Y3PdHg2 (P-3m1)

Y3PdHg2 was modelled from Y3PdZn2 (P-3m1) by replacing Zn by Hg.

How was it computed?
Structure relaxed by r2SCAN in our DFT code. Relaxed separately: the hybrid HSE06 (our DFT code), PBEsol (our DFT code) and r2SCAN+SOC (our DFT code).

Computing times, on virtual CPUs of a shared AMD EPYC server
Method | k-points | One run
r2SCAN (our DFT code) | 8×8×6 | 45 s on 1 CPU
PBEsol (our DFT code) | 8×8×6 | 24 s on 1 CPU
r2SCAN+SOC (our DFT code) | 8×8×6 | 39 s on 2 CPUs
OFR2 (VASP) | 8×8×6 | not given
HSE06 (our DFT code) | 7×7×5 | 35 s on 4 CPUs
HSE12s (our DFT code) | 7×7×5 | 31 s on 6 CPUs
One run is the wall time to compute the 6-atom cell from scratch, at fixed geometry with those k-points, plus any analysis of its bands, orbitals and charges, which differs between methods.

HSE06 tends to make a metal's bands too wide and its moments too large, so a GGA is often nearer to measurement. The density of states is a broadened average over interpolated bands, and can be 20% or more from the value at the Fermi level itself.

Where are the atoms?
The crystal is trigonal (P-3m1). Its primitive cell in extended XYZ format, in Å:
6
Lattice="5.1277 0 0 -2.5639 4.4408 0 0 0 6.3301" pbc="T T T"
Hg 0 2.961 5.348
Hg 2.564 1.48 0.982
Y 0 0 0
Y 0 2.961 2.201
Y 2.564 1.48 4.129
Pd 0 0 3.165

What is known of its stability?
At 0 K, r2SCAN finds no imaginary vibration at the zone centre.

What does the calculation predict?
Property | r2SCAN | HSE06 | PBEsol | r2SCAN+SOC
Formation energy (eV/atom) | −0.690 | −0.748 | −0.679 | −0.747
Volume per atom (Å³) | 24.02 | 24.21 | 23.28 | 23.87
Bulk modulus (GPa) | n/a | 77 | 82 | n/a
Density of states at E_F (states/eV per atom) | 0.49 | 0.43 | 0.59 | 0.53
Shear modulus (GPa) | n/a | 34 | 31 | n/a
Debye temperature from elasticity (K) | n/a | 225 | 215 | n/a
Highest phonon at Γ (cm⁻¹) | 153 | 154 | 154 | n/a

It has no band gap in r2SCAN. It has none in HSE06 or HSE12s either. Local-orbital LDA in the program SIESTA disagrees on the formation energy, giving −0.958 eV/atom.